Relaxed structures: Ga2SiO5

In Ga2SiO5, every Ga atom was replaced by Al or In. Each began in the structure of Ga2SiO5, and the atoms and the lattice relaxed within its symmetry.

Al2SiO5 (Pnma), relaxed in PBE (Quantum ESPRESSO):
{"group": "Pnma", "cell": {"a": 7.788, "b": 5.821, "c": 7.58}, "sites": [["Al", "4a", 0, 0, 0], ["Al", "4c", 0.1535, 0.75, 0.6427], ["O", "4c", 0.0012, 0.75, 0.4773], ["O", "4c", 0.0652, 0.75, 0.8572], ["O", "4c", 0.09, 0.25, 0.8594], ["O", "8d", 0.2239, 0.5141, 0.1255], ["Si", "4c", 0.159, 0.25, 0.653]]}

Al2SiO5 (Pnma), held on the lattice of Ga2SiO5, relaxed in PBE (Quantum ESPRESSO):
{"group": "Pnma", "cell": {"a": 8.023, "b": 5.995, "c": 7.802}, "sites": [["Al", "4a", 0, 0, 0], ["Al", "4c", 0.1476, 0.75, 0.6457], ["O", "4c", 0.0013, 0.25, 0.5174], ["O", "4c", 0.0601, 0.75, 0.8595], ["O", "4c", 0.0824, 0.25, 0.8539], ["O", "8d", 0.2334, 0.5145, 0.1237], ["Si", "4c", 0.1538, 0.25, 0.6506]]}
